Relaxed structures: Cu2InScO4

In Cu2InScO4, every Cu atom was replaced by Li, Na or Ag. Each began in the structure of Cu2InScO4, and the atoms and the lattice relaxed within its symmetry.

Na2InScO4 (P-3m1), held on the lattice of Cu2InScO4, relaxed in PBEsol (VASP):
{"group": "P-3m1", "cell": {"a": 3.256, "c": 11.443}, "sites": [["In", "1b", 0, 0, 0.5], ["Na", "2d", "1/3", "2/3", 0.7535], ["O", "2d", "1/3", "2/3", 0.5857], ["O", "2d", "1/3", "2/3", 0.9215], ["Sc", "1a", 0, 0, 0]]}
